TiNbMo4Ru2 (R-3m)

The starting structure is that of TiWMo2 (Fm-3m), with half of the Ti replaced by Nb and W replaced by Ru in one ordered arrangement.

The geometry is from r2SCAN (our DFT code, 500 eV cutoff) under symmetry constraints. Single-point runs followed with the hybrid HSE06 (our DFT code). Values from PBEsol (our DFT code) and the machine-learned potential PET-MAD-S 1.6 follow a separate relaxation.

Computing times, on virtual CPUs of a shared AMD EPYC server
Method | k-points | One run
r2SCAN (our DFT code) | 10×10×10 | 92 s on 1 CPU
r2SCAN (VASP) | 10×10×10 | not given
PBEsol (our DFT code) | 10×10×10 | 73 s on 1 CPU
r2SCAN+D3(BJ)-ATM (our DFT code) | 10×10×10 | 69 s on 1 CPU
HSE06 (our DFT code) | 10×10×10 | 55 s on 16 CPUs
HISS (our DFT code) | 10×10×10 | 49 s on 16 CPUs
PET-MAD-S 1.6 | n/a | under 1 s on 1 CPU
One run is the wall time to compute the 8-atom cell from scratch, at fixed geometry with those k-points, plus any analysis of its bands, orbitals and charges, which differs between methods.

HSE06 tends to make a metal's bands too wide and its moments too large, so a GGA is often nearer to measurement. The density of states is a broadened average over interpolated bands, and can be 20% or more from the value at the Fermi level itself.

The crystal is trigonal (R-3m). Its primitive cell in POSCAR format:
TiNbMo4Ru2
1.0
4.4302 0 0
-2.2151 -3.8367 0
0 2.5578 -7.2213
Ti Nb Mo Ru
1 1 4 2
Direct
0.5 0 0.5
0 0 0
0.3746 0.7492 0.1237
0.6254 0.2508 0.8763
0.8754 0.7509 0.6263
0.1246 0.2491 0.3737
0.7535 0.5069 0.2604
0.2465 0.4931 0.7396

Property | r2SCAN | HSE06 | PBEsol | PET-MAD-S 1.6
Formation energy (eV/atom) | 0.029 | n/a | 0.025 | 0.023
Volume per atom (Å³) | 15.34 | n/a | 15.04 | 15.42
Bulk modulus (GPa) | n/a | n/a | 255 | 193
Density of states at E_F (states/eV per atom) | 1.01 | 0.77 | 1.09 | n/a
Shear modulus (GPa) | n/a | n/a | 95 | 80
Debye temperature from elasticity (K) | n/a | n/a | 416 | 382
Highest phonon at Γ (cm⁻¹) | n/a | n/a | 264 | 291

It has no band gap in r2SCAN, and the states at the Fermi level are mainly Mo d and Ru d. It has none in HSE06 or HISS either.

At 0 K, PBEsol finds no imaginary vibration at the zone centre. In r2SCAN it is unstable against its elements.